Relaxed structures: Al3GaP4

Biaxial strain was applied to Al3GaP4 in the (111) plane. Positive strain is tensile. The atoms and the rest of the lattice relaxed, so that the only stress is the imposed one.

Al3GaP4 (P-43m), -1.6% biaxial strain in the (111) plane, relaxed in PBE (Quantum ESPRESSO):
{"group": "R3m", "cell": {"a": 7.661, "c": 9.611}, "sites": [["Al", "9b", 0.1667, 0.3334, 0.3321], ["Ga", "3a", 0, 0, 0.9989], ["P", "3a", 0, 0, 0.7506], ["P", "9b", 0.1672, 0.3343, 0.0847]]}

Al3GaP4 (P-43m), -0.8% biaxial strain in the (111) plane, relaxed in PBE (Quantum ESPRESSO):
{"group": "R3m", "cell": {"a": 7.724, "c": 9.577}, "sites": [["Al", "9b", 0, 0.5, 0.9994], ["Ga", "3a", 0, 0, 0.9994], ["P", "3a", 0, 0, 0.7499], ["P", "9b", 0.1671, 0.3343, 0.0842]]}

Al3GaP4 (P-43m), +0.8% biaxial strain in the (111) plane, relaxed in PBE (Quantum ESPRESSO):
{"group": "R3m", "cell": {"a": 7.848, "c": 9.499}, "sites": [["Al", "9b", 0.1667, 0.3333, 0.3339], ["Ga", "3a", 0, 0, 0.0006], ["P", "3a", 0, 0, 0.7487], ["P", "9b", 0.1672, 0.3344, 0.083]]}

Al3GaP4 (P-43m), +1.6% biaxial strain in the (111) plane, relaxed in PBE (Quantum ESPRESSO):
{"group": "R3m", "cell": {"a": 7.91, "c": 9.46}, "sites": [["Al", "9b", 0.0001, 0.5, 0.0011], ["Ga", "3a", 0, 0, 0.001], ["P", "3a", 0, 0, 0.748], ["P", "9b", 0.1672, 0.3344, 0.0826]]}

Al3GaP4 (P-43m), +1.6% biaxial strain in the (111) plane, other dimensions held, relaxed in PBE (Quantum ESPRESSO):
{"group": "R3m", "cell": {"a": 7.91, "c": 9.536}, "sites": [["Al", "9b", 0, 0.5, 0.0007], ["Ga", "3a", 0, 0, 0.0006], ["P", "3a", 0, 0, 0.7484], ["P", "9b", 0.1672, 0.3344, 0.0829]]}
